Relaxed structures: ZrS2

In ZrS2, a fraction x of the Zr atoms was replaced by Hf. Every composition used one cell of 12 atoms with 4 of these sites, and the atoms and the lattice relaxed.

ZrS2 (Cmc21), relaxed in rev-vdW-DF2 (VASP):
{"group": "Cmc2_1", "cell": {"a": 3.659, "b": 6.333, "c": 11.762}, "sites": [["S", "4a", 0, 0.1667, 0.8761], ["S", "4a", 0, 0.5, 0.124], ["Zr", "4a", 0, 0.1667, 0.4999]]}

HfZr3S8 (Cm), relaxed in rev-vdW-DF2 (VASP):
{"group": "Cm", "cell": {"a": 24.374, "b": 3.648, "c": 6.316, "beta": 105.01}, "sites": [["Hf", "2a", 0.5, 0, 0.1666], ["S", "2a", 0.0614, 0, 0.3919], ["S", "2a", 0.0616, 0.5, 0.8977], ["S", "2a", 0.1879, 0.5, 0.6879], ["S", "2a", 0.1879, 0, 0.1879], ["S", "2a", 0.3122, 0, 0.9789], ["S", "2a", 0.3122, 0.5, 0.4789], ["S", "2a", 0.4382, 0, 0.4354], ["S", "2a", 0.4385, 0.5, 0.9413], ["Zr", "2a", 0.2501, 0.5, 0.0834], ["Zr", "2a", 0.2501, 0, 0.5835], ["Zr", "2a", 0.5, 0.5, 0.6666]]}

HfZrS4 (Cm), relaxed in r2SCAN+D3(BJ) (VASP):
{"group": "Cm", "cell": {"a": 24.479, "b": 3.647, "c": 6.317, "beta": 104.95}, "sites": [["Hf", "2a", 0, 0, 0.3333], ["Hf", "2a", 0.25, 0, 0.9168], ["S", "2a", 0.0605, 0.5, 0.2303], ["S", "2a", 0.0608, 0, 0.7242], ["S", "2a", 0.1891, 0, 0.1859], ["S", "2a", 0.1895, 0.5, 0.6928], ["S", "2a", 0.3105, 0.5, 0.1408], ["S", "2a", 0.3108, 0, 0.6475], ["S", "2a", 0.4392, 0.5, 0.9423], ["S", "2a", 0.4394, 0, 0.4361], ["Zr", "2a", 0, 0.5, 0.8333], ["Zr", "2a", 0.25, 0.5, 0.4167]]}

HfZrS4 (Cm), relaxed in rev-vdW-DF2 (VASP):
{"group": "Cm", "cell": {"a": 24.384, "b": 3.638, "c": 6.298, "beta": 104.95}, "sites": [["Hf", "2a", 0.25, 0.5, 0.9167], ["Hf", "2a", 0.5, 0.5, 0.8333], ["S", "2a", 0.0616, 0.5, 0.0587], ["S", "2a", 0.0619, 0, 0.5645], ["S", "2a", 0.1881, 0.5, 0.5243], ["S", "2a", 0.1884, 0, 0.0191], ["S", "2a", 0.3116, 0, 0.8144], ["S", "2a", 0.3119, 0.5, 0.3091], ["S", "2a", 0.4381, 0.5, 0.1021], ["S", "2a", 0.4384, 0, 0.6078], ["Zr", "2a", 0.25, 0, 0.4167], ["Zr", "2a", 0.5, 0, 0.3332]]}

Hf3ZrS8 (Cm), relaxed in r2SCAN+D3(BJ) (VASP):
{"group": "Cm", "cell": {"a": 24.5, "b": 3.635, "c": 6.294, "beta": 104.88}, "sites": [["Hf", "2a", 0.25, 0, 0.4168], ["Hf", "2a", 0.25, 0.5, 0.9168], ["Hf", "2a", 0.4999, 0, 0.3332], ["S", "2a", 0.0607, 0, 0.5574], ["S", "2a", 0.061, 0.5, 0.0641], ["S", "2a", 0.1898, 0, 0.0232], ["S", "2a", 0.1898, 0.5, 0.5233], ["S", "2a", 0.3103, 0.5, 0.3104], ["S", "2a", 0.3103, 0, 0.8104], ["S", "2a", 0.4389, 0, 0.6023], ["S", "2a", 0.4392, 0.5, 0.109], ["Zr", "2a", 0.4999, 0.5, 0.8332]]}

Hf3ZrS8 (Cm), relaxed in rev-vdW-DF2 (VASP):
{"group": "Cm", "cell": {"a": 24.395, "b": 3.627, "c": 6.279, "beta": 104.9}, "sites": [["Hf", "2a", 0.25, 0, 0.4168], ["Hf", "2a", 0.25, 0.5, 0.9168], ["Hf", "2a", 0.4999, 0, 0.3332], ["S", "2a", 0.0617, 0, 0.5588], ["S", "2a", 0.062, 0.5, 0.0645], ["S", "2a", 0.1887, 0, 0.0222], ["S", "2a", 0.1887, 0.5, 0.5222], ["S", "2a", 0.3115, 0.5, 0.3115], ["S", "2a", 0.3115, 0, 0.8115], ["S", "2a", 0.4379, 0, 0.6018], ["S", "2a", 0.4382, 0.5, 0.1076], ["Zr", "2a", 0.4999, 0.5, 0.8332]]}

HfS2 (Cmc21), relaxed in r2SCAN+D3(BJ) (VASP):
{"group": "Cmc2_1", "cell": {"a": 3.623, "b": 6.272, "c": 11.851}, "sites": [["Hf", "4a", 0, 0.3332, 0], ["S", "4a", 0, 0.0001, 0.6208], ["S", "4a", 0, 0.3334, 0.3792]]}

HfS2 (Cmc21), relaxed in rev-vdW-DF2 (VASP):
{"group": "Cmc2_1", "cell": {"a": 3.617, "b": 6.261, "c": 11.796}, "sites": [["Hf", "4a", 0, 0.1669, 0.4999], ["S", "4a", 0, 0.1665, 0.877], ["S", "4a", 0, 0.4998, 0.1231]]}
